Relaxed structures: InGaAl2O6

One point defect at a time was put into InGaAl2O6: In-on-Al antisite (site 1 of 2); O interstitial. The perfect cell has 30 atoms. Its lattice was held, and the atoms relaxed.

A neutral In-on-Al antisite (site 1 of 2) in InGaAl2O6 (Cm), 30-atom cell, relaxed in PBEsol (VASP):
30
Lattice="-1.3379 3.0862 5.688 -4.8836 1.5431 -5.7584 -6.2215 -4.6294 -0.0705" pbc="T T T"
O -5.335 0.04 -4.322
Ga -9.568 -1.558 -4.142
O -7.604 -1.525 -3.456
O -3.46 1.565 -2.754
O -9.8 0.003 -2.643
In -7.669 -3.083 -1.928
In -7.78 -0.021 -1.875
O -5.745 -0.195 -1.493
O -5.745 3.266 -1.524
Al -10.992 0.041 -1.311
Al -4.766 -1.589 -1.165
In -4.746 1.535 -1.2
O -8.218 -1.594 -0.548
O -2.023 0.052 -0.48
O -8.056 1.544 -0.524
O -10.565 0.001 0.39
O -4.408 -1.531 0.562
O -4.399 1.53 0.757
Al -7.574 -1.563 1.092
Al -7.525 1.557 1.141
Al -1.386 0.012 1.163
O -6.676 -3.1 1.345
O -6.698 -0.02 1.401
Ga -4.697 3.142 1.678
Ga -4.744 -0.031 1.794
O -8.944 -1.543 2.245
O -2.725 -0.014 2.359
O -4.922 1.513 3.201
In -2.903 1.564 3.875
O -6.971 0.002 4.248

A neutral O interstitial in InGaAl2O6 (Cm), 30-atom cell, relaxed in PBEsol (VASP):
31
Lattice="-1.3379 3.0862 5.688 -4.8836 1.5431 -5.7584 -6.2215 -4.6294 -0.0705" pbc="T T T"
O -5.395 -0.08 -4.231
Ga -9.7 -1.741 -3.857
O -7.688 -1.595 -3.424
O -9.804 -0.068 -2.614
O -3.573 1.437 -2.469
In -7.683 -3.135 -1.87
In -7.76 -0.053 -1.843
O -5.677 -0.048 -1.454
O -5.607 3.018 -1.403
Al -4.802 -1.584 -1.253
Al -11.006 -0.055 -1.238
Al -4.8 1.462 -1.139
O -8.074 -1.614 -0.492
O -8.19 1.504 -0.516
O -1.79 -0.025 -0.438
O -3.895 -1.041 0.331
O -5.069 -1.976 0.536
O -10.711 -0.068 0.519
O -4.425 1.55 0.58
Al -7.619 1.49 1.138
Al -7.489 -1.606 1.166
Al -1.394 -0.094 1.256
O -6.671 -0.009 1.401
O -6.778 -3.21 1.558
Ga -4.727 3.034 1.719
Ga -4.731 0.07 1.795
O -8.934 -1.574 2.273
O -2.763 -0.035 2.416
O -4.896 1.53 3.141
In -2.808 1.511 3.909
O -6.924 -0.077 4.09
